Relaxed structures: Na2Pt

Films of Na2Pt with (10-10) faces were cut to different thicknesses. Each has the bulk's composition, and bare surfaces. The in-plane lattice was held at the bulk's, and all atoms relaxed.

Na2Pt (P63/mmc), relaxed in PBEsol (Quantum ESPRESSO):
{"group": "P6_3/mmc", "cell": {"a": 4.87, "c": 5.983}, "sites": [["Na", "2a", 0, 0, 0], ["Na", "2d", "1/3", "2/3", 0.75], ["Pt", "2c", "1/3", "2/3", 0.25]]}

The (10-10) surface of Na2Pt (P63/mmc), 4.2 Å film, relaxed in PBEsol (Quantum ESPRESSO):
6
Lattice="4.8696 0 0 0 5.9828 0 0 0 15.8189" pbc="T T F"
Na 0 4.487 5.549
Pt 0 1.496 7.629
Na 2.435 0 7.909
Na 2.435 2.991 7.909
Pt 0 4.487 8.19
Na 0 1.496 10.27

The (10-10) surface of Na2Pt (P63/mmc), 8.5 Å film, relaxed in PBEsol (Quantum ESPRESSO):
12
Lattice="4.8696 0 0 0 5.9828 0 0 0 20.0472" pbc="T T F"
Na 0 4.487 5.172
Na 2.435 0.04 7.202
Na 2.435 2.951 7.202
Pt 0 1.496 7.333
Pt 0 4.487 7.863
Na 2.435 4.487 9.98
Na 0 1.496 10.067
Pt 2.435 1.496 12.185
Pt 2.435 4.487 12.714
Na 0 3.032 12.845
Na 0 5.942 12.845
Na 2.435 1.496 14.875

The (10-10) surface of Na2Pt (P63/mmc), 12.7 Å film, relaxed in PBEsol (Quantum ESPRESSO):
18
Lattice="4.8696 0 0 0 5.9828 0 0 0 24.2756" pbc="T T F"
Na 0 4.487 4.758
Na 2.435 0.034 6.815
Pt 0 1.496 6.817
Na 2.435 2.958 6.815
Pt 0 4.487 7.445
Na 0 1.496 9.498
Na 2.435 4.487 9.658
Pt 2.435 1.496 11.823
Na 0 0 12.138
Na 0 2.991 12.138
Pt 2.435 4.487 12.453
Na 2.435 1.496 14.618
Na 0 4.487 14.778
Pt 0 1.496 16.83
Na 2.435 3.025 17.46
Pt 0 4.487 17.459
Na 2.435 5.949 17.46
Na 0 1.496 19.518

The (10-10) surface of Na2Pt (P63/mmc), 16.9 Å film, relaxed in PBEsol (Quantum ESPRESSO):
24
Lattice="4.8696 0 0 0 5.9828 0 0 0 28.504" pbc="T T F"
Na 0 4.487 4.293
Na 2.435 0.033 6.358
Pt 0 1.496 6.361
Na 2.435 2.959 6.358
Pt 0 4.487 6.987
Na 0 1.496 9.05
Na 2.435 4.487 9.223
Pt 2.435 1.496 11.315
Na 0 2.997 11.712
Na 0 5.977 11.712
Pt 2.435 4.487 12.026
Na 2.435 1.496 14.06
Na 0 4.487 14.444
Pt 0 1.496 16.478
Na 2.435 0.006 16.792
Na 2.435 2.986 16.792
Pt 0 4.487 17.189
Na 0 1.496 19.281
Na 2.435 4.487 19.454
Pt 2.435 1.496 21.517
Na 0 3.024 22.146
Pt 2.435 4.487 22.142
Na 0 5.95 22.146
Na 2.435 1.496 24.211
